Relaxed structures: Ti4GaN2

In Ti4GaN2, one Ga atom in 6 was replaced by Al, Ge or Cd. All runs used one cell of 42 atoms, in which the atoms and the lattice relaxed.

Ti4GaN2 (Cmcm), relaxed in PBEsol:
{"group": "Cmcm", "cell": {"a": 3.09, "b": 10.249, "c": 10.703}, "sites": [["Ga", "4c", 0, 0.1101, 0.25], ["N", "8f", 0, 0.3666, 0.0605], ["Ti", "4a", 0, 0, 0], ["Ti", "4c", 0, 0.4128, 0.25], ["Ti", "8f", 0, 0.2582, 0.6023]]}

Ti4GaN2 (Cmcm), relaxed in HSE06:
{"group": "Cmcm", "cell": {"a": 3.104, "b": 10.296, "c": 10.69}, "sites": [["Ga", "4c", 0, 0.109, 0.25], ["N", "8f", 0, 0.3659, 0.061], ["Ti", "4a", 0, 0, 0], ["Ti", "4c", 0, 0.4123, 0.25], ["Ti", "8f", 0, 0.258, 0.6024]]}

Al substituting for Ga in Ti4GaN2 (Cmcm), 1 in 6, relaxed in r2SCAN:
{"group": "Amm2", "cell": {"a": 10.766, "b": 9.33, "c": 10.35}, "sites": [["Al", "2b", 0.5, 0, 0.2239], ["Ga", "2a", 0, 0, 0.4422], ["Ga", "4d", 0, 0.1669, 0.9422], ["Ga", "4e", 0.5, 0.1702, 0.7243], ["N", "4c", 0.1893, 0, 0.6994], ["N", "4c", 0.3096, 0, 0.9663], ["N", "8f", 0.1889, 0.1667, 0.1992], ["N", "8f", 0.3099, 0.1663, 0.4678], ["Ti", "2a", 0, 0, 0.7464], ["Ti", "2b", 0.5, 0, 0.9198], ["Ti", "4c", 0.1464, 0, 0.0747], ["Ti", "4c", 0.2512, 0, 0.3332], ["Ti", "4c", 0.3532, 0, 0.5928], ["Ti", "4d", 0, 0.1667, 0.2463], ["Ti", "4e", 0.5, 0.1668, 0.4225], ["Ti", "8f", 0.1467, 0.1664, 0.5749], ["Ti", "8f", 0.2499, 0.1668, 0.8331], ["Ti", "8f", 0.3517, 0.1664, 0.0912]]}

Al substituting for Ga in Ti4GaN2 (Cmcm), 1 in 6, relaxed in PBEsol:
{"group": "Amm2", "cell": {"a": 10.722, "b": 9.263, "c": 10.262}, "sites": [["Al", "2b", 0.5, 0, 0.2231], ["Ga", "2a", 0, 0, 0.4432], ["Ga", "4d", 0, 0.1669, 0.9433], ["Ga", "4e", 0.5, 0.17, 0.7232], ["N", "4c", 0.1893, 0, 0.6999], ["N", "4c", 0.3098, 0, 0.9659], ["N", "8f", 0.189, 0.1667, 0.1997], ["N", "8f", 0.3099, 0.1663, 0.4671], ["Ti", "2a", 0, 0, 0.7463], ["Ti", "2b", 0.5, 0, 0.9201], ["Ti", "4c", 0.1472, 0, 0.0749], ["Ti", "4c", 0.2505, 0, 0.3333], ["Ti", "4c", 0.3524, 0, 0.5924], ["Ti", "4d", 0, 0.1668, 0.246], ["Ti", "4e", 0.5, 0.167, 0.4228], ["Ti", "8f", 0.1474, 0.1664, 0.5751], ["Ti", "8f", 0.2498, 0.1668, 0.8332], ["Ti", "8f", 0.351, 0.1665, 0.0908]]}

Al substituting for Ga in Ti4GaN2 (Cmcm), 1 in 6, relaxed in HSE06:
{"group": "Amm2", "cell": {"a": 10.709, "b": 9.304, "c": 10.305}, "sites": [["Al", "2b", 0.5, 0, 0.2239], ["Ga", "2a", 0, 0, 0.4422], ["Ga", "4d", 0, 0.1667, 0.9422], ["Ga", "4e", 0.5, 0.1699, 0.7243], ["N", "4c", 0.1889, 0, 0.6993], ["N", "4c", 0.3102, 0, 0.9665], ["N", "8f", 0.1885, 0.1667, 0.1992], ["N", "8f", 0.3105, 0.1664, 0.4678], ["Ti", "2a", 0, 0, 0.7456], ["Ti", "2b", 0.5, 0, 0.9205], ["Ti", "4c", 0.1472, 0, 0.0752], ["Ti", "4c", 0.2509, 0, 0.3333], ["Ti", "4c", 0.3525, 0, 0.5922], ["Ti", "4d", 0, 0.1668, 0.2456], ["Ti", "4e", 0.5, 0.1666, 0.4228], ["Ti", "8f", 0.1474, 0.1665, 0.5753], ["Ti", "8f", 0.25, 0.1667, 0.8332], ["Ti", "8f", 0.3512, 0.1664, 0.0908]]}

Ge substituting for Ga in Ti4GaN2 (Cmcm), 1 in 6, relaxed in r2SCAN:
{"group": "Amm2", "cell": {"a": 10.727, "b": 9.363, "c": 10.322}, "sites": [["Ga", "2a", 0, 0, 0.4424], ["Ga", "4d", 0, 0.1664, 0.9426], ["Ga", "4e", 0.5, 0.1621, 0.7247], ["Ge", "2b", 0.5, 0, 0.224], ["N", "4c", 0.1896, 0, 0.6992], ["N", "4c", 0.3108, 0, 0.9681], ["N", "8f", 0.1895, 0.1668, 0.1994], ["N", "8f", 0.3107, 0.1669, 0.4669], ["Ti", "2a", 0, 0, 0.7466], ["Ti", "2b", 0.5, 0, 0.9221], ["Ti", "4c", 0.1471, 0, 0.075], ["Ti", "4c", 0.2501, 0, 0.3325], ["Ti", "4c", 0.3528, 0, 0.5905], ["Ti", "4d", 0, 0.1669, 0.2467], ["Ti", "4e", 0.5, 0.1673, 0.4185], ["Ti", "8f", 0.1471, 0.1669, 0.5749], ["Ti", "8f", 0.2501, 0.166, 0.8335], ["Ti", "8f", 0.3539, 0.1674, 0.0927]]}

Ge substituting for Ga in Ti4GaN2 (Cmcm), 1 in 6, relaxed in PBEsol:
{"group": "Amm2", "cell": {"a": 10.686, "b": 9.293, "c": 10.231}, "sites": [["Ga", "2a", 0, 0, 0.4434], ["Ga", "4d", 0, 0.1663, 0.9436], ["Ga", "4e", 0.5, 0.1623, 0.7235], ["Ge", "2b", 0.5, 0, 0.2229], ["N", "4c", 0.1896, 0, 0.6996], ["N", "4c", 0.3107, 0, 0.9675], ["N", "8f", 0.1895, 0.1668, 0.2], ["N", "8f", 0.3107, 0.167, 0.4665], ["Ti", "2a", 0, 0, 0.7462], ["Ti", "2b", 0.5, 0, 0.9222], ["Ti", "4c", 0.1478, 0, 0.0753], ["Ti", "4c", 0.2506, 0, 0.3324], ["Ti", "4c", 0.3521, 0, 0.5903], ["Ti", "4d", 0, 0.1669, 0.2465], ["Ti", "4e", 0.5, 0.1673, 0.4188], ["Ti", "8f", 0.1477, 0.1669, 0.5751], ["Ti", "8f", 0.2501, 0.166, 0.8335], ["Ti", "8f", 0.3531, 0.1672, 0.0924]]}

Ge substituting for Ga in Ti4GaN2 (Cmcm), 1 in 6, relaxed in HSE06:
{"group": "Amm2", "cell": {"a": 10.671, "b": 9.344, "c": 10.27}, "sites": [["Ga", "2a", 0, 0, 0.4424], ["Ga", "4d", 0, 0.1664, 0.9428], ["Ga", "4e", 0.5, 0.1619, 0.7248], ["Ge", "2b", 0.5, 0, 0.2238], ["N", "4c", 0.1892, 0, 0.6991], ["N", "4c", 0.3114, 0, 0.9683], ["N", "8f", 0.189, 0.1668, 0.1994], ["N", "8f", 0.3112, 0.167, 0.467], ["Ti", "2a", 0, 0, 0.7459], ["Ti", "2b", 0.5, 0, 0.9233], ["Ti", "4c", 0.148, 0, 0.0756], ["Ti", "4c", 0.2503, 0, 0.3323], ["Ti", "4c", 0.3521, 0, 0.5898], ["Ti", "4d", 0, 0.167, 0.2459], ["Ti", "4e", 0.5, 0.1671, 0.4189], ["Ti", "8f", 0.148, 0.1669, 0.5754], ["Ti", "8f", 0.2502, 0.166, 0.8335], ["Ti", "8f", 0.3533, 0.1674, 0.0921]]}

Cd substituting for Ga in Ti4GaN2 (Cmcm), 1 in 6, relaxed in r2SCAN:
{"group": "Amm2", "cell": {"a": 10.795, "b": 9.345, "c": 10.387}, "sites": [["Cd", "2b", 0.5, 0, 0.2259], ["Ga", "2a", 0, 0, 0.4419], ["Ga", "4d", 0, 0.167, 0.9422], ["Ga", "4e", 0.5, 0.17, 0.7226], ["N", "4c", 0.1889, 0, 0.6996], ["N", "4c", 0.3095, 0, 0.966], ["N", "8f", 0.1885, 0.1668, 0.199], ["N", "8f", 0.3088, 0.1657, 0.4671], ["Ti", "2a", 0, 0, 0.7472], ["Ti", "2b", 0.5, 0, 0.9185], ["Ti", "4c", 0.1462, 0, 0.075], ["Ti", "4c", 0.2451, 0, 0.3357], ["Ti", "4c", 0.3519, 0, 0.5924], ["Ti", "4d", 0, 0.1669, 0.2461], ["Ti", "4e", 0.5, 0.1703, 0.4266], ["Ti", "8f", 0.1458, 0.1661, 0.5755], ["Ti", "8f", 0.2491, 0.1671, 0.8329], ["Ti", "8f", 0.3491, 0.1678, 0.089]]}

Cd substituting for Ga in Ti4GaN2 (Cmcm), 1 in 6, relaxed in PBEsol:
{"group": "Amm2", "cell": {"a": 10.749, "b": 9.277, "c": 10.298}, "sites": [["Cd", "2b", 0.5, 0, 0.2252], ["Ga", "2a", 0, 0, 0.4428], ["Ga", "4d", 0, 0.167, 0.9432], ["Ga", "4e", 0.5, 0.1697, 0.7217], ["N", "4c", 0.1889, 0, 0.7002], ["N", "4c", 0.3096, 0, 0.9656], ["N", "8f", 0.1885, 0.1668, 0.1995], ["N", "8f", 0.3088, 0.1657, 0.4665], ["Ti", "2a", 0, 0, 0.747], ["Ti", "2b", 0.5, 0, 0.9187], ["Ti", "4c", 0.1469, 0, 0.0752], ["Ti", "4c", 0.2453, 0, 0.3354], ["Ti", "4c", 0.3512, 0, 0.5921], ["Ti", "4d", 0, 0.1669, 0.246], ["Ti", "4e", 0.5, 0.1704, 0.4269], ["Ti", "8f", 0.1465, 0.1661, 0.5757], ["Ti", "8f", 0.2491, 0.1671, 0.8329], ["Ti", "8f", 0.3486, 0.1678, 0.0888]]}

Cd substituting for Ga in Ti4GaN2 (Cmcm), 1 in 6, relaxed in HSE06:
{"group": "Amm2", "cell": {"a": 10.743, "b": 9.309, "c": 10.349}, "sites": [["Cd", "2b", 0.5, 0, 0.2261], ["Ga", "2a", 0, 0, 0.4417], ["Ga", "4d", 0, 0.1668, 0.9419], ["Ga", "4e", 0.5, 0.1698, 0.7227], ["N", "4c", 0.1884, 0, 0.6994], ["N", "4c", 0.3099, 0, 0.9661], ["N", "8f", 0.1881, 0.1667, 0.1988], ["N", "8f", 0.3094, 0.1657, 0.4672], ["Ti", "2a", 0, 0, 0.7464], ["Ti", "2b", 0.5, 0, 0.9194], ["Ti", "4c", 0.1467, 0, 0.0752], ["Ti", "4c", 0.2454, 0, 0.3358], ["Ti", "4c", 0.3512, 0, 0.592], ["Ti", "4d", 0, 0.1669, 0.2455], ["Ti", "4e", 0.5, 0.1705, 0.4272], ["Ti", "8f", 0.1463, 0.1661, 0.5757], ["Ti", "8f", 0.249, 0.1671, 0.8331], ["Ti", "8f", 0.3484, 0.1676, 0.0889]]}
